Relaxed structures: Pb2STe

Films of Pb2STe with (11-20) faces were cut to different thicknesses. Each has the bulk's composition, and bare surfaces. The in-plane lattice was held at the bulk's, and all atoms relaxed.

Pb2STe (P3m1), relaxed in PBEsol (GPAW):
{"group": "P3m1", "cell": {"a": 4.257, "c": 7.596}, "sites": [["Pb", "1b", "1/3", "2/3", 0.0476], ["Pb", "1b", "1/3", "2/3", 0.5055], ["S", "1a", 0, 0, 0.2965], ["Te", "1c", "2/3", "1/3", 0.7921]]}

The (11-20) surface of Pb2STe (P3m1), 4.3 Å film, relaxed in PBEsol (GPAW):
8
Lattice="7.5975 0 0 0 7.3721 0 0 0 15.1531" pbc="T T F"
Te 1.627 6.073 6.341
Pb 3.613 1.298 6.802
Pb 7.252 1.284 6.8
S 5.427 3.632 6.876
S 5.427 7.318 8.278
Pb 3.613 4.984 8.351
Pb 7.252 4.97 8.353
Te 1.627 2.387 8.812

The (11-20) surface of Pb2STe (P3m1), 6.5 Å film, relaxed in PBEsol (GPAW):
12
Lattice="7.5975 0 0 0 7.3721 0 0 0 17.3062" pbc="T T F"
Te 1.37 5.955 6.365
Pb 7.45 0.96 6.635
Pb 3.994 1.488 6.729
S 5.097 3.772 6.765
S 5.609 0.116 8.653
Te 1.682 2.448 8.653
Pb 7.1 4.767 8.653
Pb 3.541 5.179 8.653
S 5.097 3.772 10.541
Pb 3.994 1.488 10.577
Pb 7.45 0.96 10.671
Te 1.37 5.955 10.941

The (11-20) surface of Pb2STe (P3m1), 8.6 Å film, relaxed in PBEsol (GPAW):
16
Lattice="7.5975 0 0 0 7.3721 0 0 0 19.4593" pbc="T T F"
Te 1.63 6.069 6.373
Pb 3.655 1.277 6.701
Pb 7.206 1.274 6.701
S 5.429 3.514 6.782
S 5.429 0.059 8.384
Pb 3.652 4.974 8.367
Pb 7.206 4.973 8.367
Te 1.63 2.434 8.666
Te 1.63 6.12 10.793
Pb 3.652 1.288 11.092
Pb 7.206 1.287 11.092
S 5.429 3.745 11.075
S 5.429 7.2 12.677
Pb 3.655 4.963 12.758
Pb 7.206 4.96 12.758
Te 1.63 2.383 13.086
